Relaxed structures from a DFT study of Ge on As's site in InAs (F-43m)

They can include metastable forms, forms that only their symmetry keeps from distorting, and reference structures, such as a clean host or a free molecule. Many lattices were held, and may come from another functional.

A supercell with the defect (31 As, 1 Ge and 32 In atoms, charge -1), relaxed in r2SCAN:
64
Lattice="0 12.2627 0 -12.2627 0 0 0 0 12.2627" pbc="T T T"
In -12.226 0.038 0.039
In -6.143 -0.001 0.001
In -9.235 3.028 0.038
In -3.055 3.065 0.001
In -6.131 6.132 0.005
In -0.001 6.119 0
In -9.197 9.208 0
In -3.067 9.195 0.006
Ge -10.729 1.535 1.531
As -4.598 1.534 1.532
As -7.66 4.602 1.518
As -1.535 4.603 1.546
As -10.729 7.665 1.531
As -4.598 7.665 1.532
As -7.66 10.728 1.546
As -1.534 10.728 1.518
In -9.236 0.038 3.028
In -12.226 3.028 3.029
In -3.055 0 3.067
In -6.144 3.065 3.067
In -9.198 6.119 3.066
In -3.068 6.132 3.062
In -6.131 9.195 3.062
In 0 9.208 3.066
As -7.661 1.52 4.601
As -1.535 1.548 4.601
As -10.743 4.602 4.6
As -4.598 4.599 4.597
As -7.664 7.665 4.597
As -1.531 7.665 4.597
As -10.715 10.728 4.6
As -4.597 10.732 4.597
In -6.131 0.003 6.133
In -0.001 -0.001 6.12
In -9.198 3.065 6.121
In -3.068 3.06 6.134
In -12.259 6.131 6.133
In -6.135 6.128 6.13
In -9.202 9.195 6.133
In -3.064 9.199 6.13
As -10.73 1.534 7.663
As -4.598 1.533 7.664
As -7.664 4.598 7.663
As -1.531 4.599 7.663
As -10.729 7.665 7.663
As -4.598 7.665 7.663
As -7.664 10.731 7.664
As -1.531 10.732 7.663
In -9.198 -0.001 9.209
In -3.068 0.003 9.197
In -6.131 3.06 9.197
In -0.001 3.065 9.21
In -9.202 6.132 9.196
In -3.065 6.129 9.2
In -12.259 9.195 9.197
In -6.134 9.198 9.2
As -7.66 1.547 10.726
As -1.535 1.52 10.726
As -10.715 4.603 10.726
As -4.598 4.599 10.73
As -7.664 7.665 10.73
As -1.531 7.665 10.73
As -10.743 10.728 10.726
As -4.597 10.731 10.73

A supercell with the defect (107 As, 1 Ge and 108 In atoms, charge -1), relaxed in r2SCAN:
216
Lattice="0 18.3941 0 -18.3941 0 0 0 0 18.3941" pbc="T T T"
In -18.355 0.039 0.033
In -6.125 0.003 0.002
In -15.366 3.028 0.037
In -9.204 3.062 0.003
In -3.048 3.067 -0.001
In -12.261 6.134 0.007
In -6.131 6.13 -0.001
In -0.002 6.113 -0.002
In -15.332 9.19 0.003
In -9.195 9.199 0.001
In -3.064 9.197 -0.001
In -18.391 12.269 0.002
In -12.265 12.263 -0.001
In -6.134 12.261 0
In -15.327 15.346 -0.001
In -9.197 15.33 -0.001
In -3.067 15.327 0.007
In -12.281 18.392 -0.001
Ge -16.863 1.531 1.535
As -10.741 1.532 1.534
As -4.589 1.532 1.533
As -13.792 4.602 1.519
As -7.665 4.596 1.533
As -1.539 4.604 1.548
As -16.862 7.653 1.534
As -10.724 7.67 1.534
As -4.607 7.671 1.532
As -13.798 10.729 1.533
As -7.664 10.73 1.533
As -1.531 10.73 1.533
As -16.862 13.805 1.533
As -10.723 13.788 1.532
As -4.605 13.79 1.533
As -13.79 16.855 1.548
As -7.665 16.863 1.533
As -1.535 16.859 1.516
In -15.361 0.039 3.027
In -18.356 3.033 3.027
In -9.203 0.002 3.063
In -3.045 0 3.066
In -12.28 3.067 3.068
In -6.125 3.063 3.063
In -15.327 6.113 3.067
In -9.198 6.13 3.067
In -3.07 6.136 3.058
In -18.392 9.191 3.063
In -12.264 9.196 3.067
In -6.133 9.2 3.067
In -15.331 12.269 3.063
In -9.194 12.261 3.067
In -3.063 12.265 3.065
In -12.258 15.324 3.058
In -6.129 15.331 3.065
In 0 15.348 3.066
As -13.79 1.517 4.605
As -7.665 1.533 4.597
As -1.535 1.55 4.601
As -16.877 4.604 4.605
As -10.731 4.597 4.598
As -4.598 4.6 4.6
As -13.798 7.663 4.597
As -7.664 7.664 4.6
As -1.535 7.663 4.6
As -16.861 10.73 4.597
As -10.73 10.73 4.6
As -4.598 10.731 4.599
As -13.794 13.796 4.6
As -7.663 13.796 4.599
As -1.53 13.798 4.596
As -16.844 16.859 4.601
As -10.731 16.86 4.6
As -4.596 16.864 4.596
In -12.258 0.007 6.135
In -6.129 0.001 6.129
In 0 0 6.112
In -15.327 3.067 6.114
In -9.197 3.067 6.13
In -3.067 3.059 6.133
In -18.387 6.136 6.135
In -12.265 6.13 6.13
In -6.13 6.13 6.13
In -15.327 9.197 6.13
In -9.198 9.197 6.132
In -3.063 9.197 6.129
In -12.264 12.264 6.13
In -6.13 12.265 6.131
In 0 12.265 6.129
In -15.335 15.327 6.133
In -9.197 15.331 6.129
In -3.062 15.332 6.128
As -16.861 1.533 7.655
As -10.723 1.534 7.672
As -4.604 1.533 7.67
As -13.798 4.596 7.664
As -7.664 4.6 7.665
As -1.534 4.6 7.664
As -16.86 7.671 7.672
As -10.731 7.664 7.664
As -4.598 7.665 7.664
As -13.795 10.73 7.665
As -7.664 10.73 7.664
As -1.533 10.731 7.664
As -16.861 13.79 7.67
As -10.73 13.796 7.664
As -4.597 13.797 7.663
As -13.794 16.86 7.664
As -7.663 16.861 7.664
As -1.53 16.864 7.662
In -15.33 0.003 9.191
In -9.194 -0.001 9.199
In -3.063 0 9.195
In -18.391 3.064 9.191
In -12.265 3.067 9.197
In -6.134 3.066 9.199
In -15.328 6.13 9.197
In -9.198 6.131 9.196
In -3.064 6.13 9.195
In -12.263 9.196 9.197
In -6.13 9.197 9.196
In -0.002 9.2 9.199
In -15.328 12.261 9.199
In -9.197 12.264 9.196
In -3.065 12.264 9.195
In -12.264 15.33 9.196
In -6.13 15.329 9.196
In 0 15.331 9.195
As -13.798 1.532 10.731
As -7.664 1.532 10.73
As -1.531 1.533 10.73
As -16.862 4.596 10.731
As -10.73 4.599 10.731
As -4.599 4.6 10.73
As -13.795 7.664 10.731
As -7.664 7.664 10.73
As -1.534 7.664 10.73
As -16.862 10.73 10.73
As -10.73 10.73 10.73
As -4.598 10.73 10.73
As -13.795 13.795 10.73
As -7.664 13.796 10.73
As -1.533 13.796 10.729
As -16.861 16.863 10.73
As -10.73 16.86 10.73
As -4.598 16.861 10.729
In -18.392 0.002 12.269
In -12.264 -0.001 12.264
In -6.133 -0.001 12.26
In -15.332 3.062 12.27
In -9.195 3.065 12.261
In -3.064 3.067 12.263
In -12.265 6.13 12.264
In -6.131 6.131 12.263
In -0.001 6.13 12.263
In -15.329 9.199 12.261
In -9.198 9.196 12.264
In -3.066 9.196 12.263
In -12.263 12.263 12.264
In -6.13 12.264 12.263
In -0.001 12.261 12.26
In -15.327 15.33 12.263
In -9.198 15.328 12.264
In -3.064 15.331 12.263
As -16.862 1.532 13.806
As -10.724 1.531 13.79
As -4.606 1.534 13.788
As -13.795 4.599 13.797
As -7.665 4.599 13.796
As -1.532 4.596 13.797
As -16.863 7.67 13.79
As -10.731 7.663 13.796
As -4.599 7.663 13.796
As -13.795 10.729 13.796
As -7.664 10.73 13.796
As -1.534 10.73 13.795
As -16.86 13.788 13.788
As -10.731 13.796 13.797
As -4.598 13.796 13.795
As -13.798 16.862 13.797
As -7.664 16.86 13.795
As -1.535 16.86 13.796
In -9.198 -0.001 15.33
In -3.07 0.008 15.324
In -12.26 3.058 15.326
In -6.131 3.066 15.33
In -0.002 3.067 15.346
In -15.336 6.134 15.326
In -9.198 6.13 15.33
In -3.064 6.129 15.33
In -12.265 9.196 15.33
In -6.131 9.196 15.329
In -0.001 9.196 15.33
In -15.328 12.263 15.33
In -9.198 12.263 15.329
In -3.064 12.264 15.33
In -18.387 15.324 15.324
In -12.265 15.33 15.331
In -6.13 15.33 15.33
In -15.327 18.392 15.347
As -13.792 1.547 16.858
As -7.665 1.532 16.864
As -1.539 1.517 16.856
As -16.847 4.601 16.858
As -10.731 4.599 16.861
As -4.598 4.596 16.863
As -13.795 7.663 16.861
As -7.665 7.664 16.861
As -1.532 7.662 16.863
As -16.862 10.729 16.864
As -10.73 10.729 16.861
As -4.599 10.73 16.86
As -13.798 13.796 16.864
As -7.664 13.795 16.86
As -1.534 13.796 16.86
As -16.877 16.855 16.856
As -10.732 16.863 16.863
As -4.598 16.86 16.86

A supercell with the defect (31 As, 1 Ge and 32 In atoms, charge -1), relaxed in HSE06 with r2SCAN's correction to the forces for the k-mesh:
64
Lattice="0 12.2189 0 -12.2189 0 0 0 0 12.2189" pbc="T T T"
In -12.183 0.036 0.037
In -6.121 -0.001 0.001
In -9.2 3.017 0.037
In -3.044 3.054 0.001
In -6.108 6.11 0.005
In -0.001 6.097 0
In -9.165 9.176 0
In -3.056 9.163 0.005
Ge -10.691 1.528 1.526
As -4.582 1.528 1.528
As -7.632 4.586 1.514
As -1.53 4.586 1.54
As -10.691 7.637 1.526
As -4.581 7.638 1.527
As -7.633 10.689 1.54
As -1.529 10.689 1.514
In -9.202 0.036 3.018
In -12.182 3.018 3.018
In -3.042 0 3.056
In -6.122 3.054 3.056
In -9.165 6.097 3.054
In -3.056 6.111 3.051
In -6.109 9.163 3.051
In 0.001 9.175 3.055
As -7.633 1.515 4.585
As -1.53 1.543 4.585
As -10.704 4.586 4.584
As -4.581 4.583 4.581
As -7.637 7.637 4.58
As -1.525 7.638 4.58
As -10.677 10.689 4.585
As -4.581 10.693 4.581
In -6.109 0.004 6.111
In -0.001 0 6.097
In -9.166 3.054 6.098
In -3.057 3.051 6.112
In -12.215 6.11 6.111
In -6.112 6.107 6.108
In -9.169 9.162 6.111
In -3.053 9.166 6.108
As -10.692 1.528 7.636
As -4.582 1.528 7.636
As -7.637 4.581 7.636
As -1.526 4.582 7.637
As -10.691 7.637 7.636
As -4.581 7.638 7.636
As -7.637 10.693 7.637
As -1.525 10.693 7.636
In -9.165 0 9.176
In -3.056 0.004 9.163
In -6.109 3.05 9.163
In -0.001 3.054 9.177
In -9.169 6.11 9.163
In -3.054 6.107 9.167
In -12.215 9.162 9.163
In -6.112 9.165 9.167
As -7.632 1.541 10.687
As -1.531 1.515 10.688
As -10.677 4.586 10.687
As -4.581 4.582 10.692
As -7.637 7.637 10.692
As -1.526 7.638 10.691
As -10.704 10.689 10.687
As -4.581 10.693 10.692

A supercell with the defect (31 As, 1 Ge and 32 In atoms, charge -1), relaxed in PBEsol with r2SCAN's correction to the forces for the k-mesh:
64
Lattice="0 12.2452 0 -12.2452 0 0 0 0 12.2452" pbc="T T T"
In -12.208 0.036 0.034
In -9.219 3.025 0.035
In -3.051 3.06 0.002
In -6.121 6.123 0.005
In -9.185 9.194 0
In -3.064 9.182 0.007
In -6.134 12.243 0
Ge -10.714 1.532 1.53
As -4.592 1.531 1.532
As -7.65 4.594 1.516
As -1.533 4.595 1.545
As -10.715 7.653 1.529
As -4.592 7.653 1.531
As -7.65 10.712 1.544
As -1.53 10.714 1.515
In -9.218 0.036 3.024
In -12.209 3.028 3.025
In -3.047 0.001 3.062
In -6.135 3.061 3.064
In -9.185 6.11 3.061
In -3.063 6.124 3.059
In -12.243 9.197 3.061
In -6.122 9.182 3.059
As -7.651 1.516 4.595
As -1.531 1.549 4.593
As -10.729 4.595 4.594
As -4.591 4.592 4.591
As -7.654 7.653 4.59
As -1.528 7.656 4.589
As -10.697 10.714 4.593
As -4.589 10.717 4.589
In -6.121 0.002 6.124
In 0 0 6.108
In -9.187 3.06 6.112
In -3.065 3.056 6.126
In -12.244 6.124 6.124
In -6.126 6.12 6.121
In -9.189 9.181 6.125
In -3.061 9.186 6.122
As -10.716 1.531 7.654
As -4.592 1.53 7.653
As -7.654 4.59 7.652
As -1.53 4.592 7.653
As -10.715 7.653 7.653
As -4.592 7.654 7.653
As -7.654 10.716 7.653
As -1.528 10.717 7.651
In -9.185 -0.001 9.196
In -3.062 0.004 9.182
In -6.122 3.057 9.183
In -0.003 3.062 9.197
In -9.189 6.123 9.183
In -3.06 6.121 9.186
In -12.242 9.182 9.181
In -6.125 9.186 9.187
As -7.65 1.545 10.712
As -1.533 1.517 10.713
As -10.7 4.594 10.712
As -4.591 4.591 10.715
As -7.653 7.653 10.715
As -1.53 7.655 10.715
As -10.728 10.712 10.711
As -4.59 10.716 10.715
In -0.003 6.11 12.244
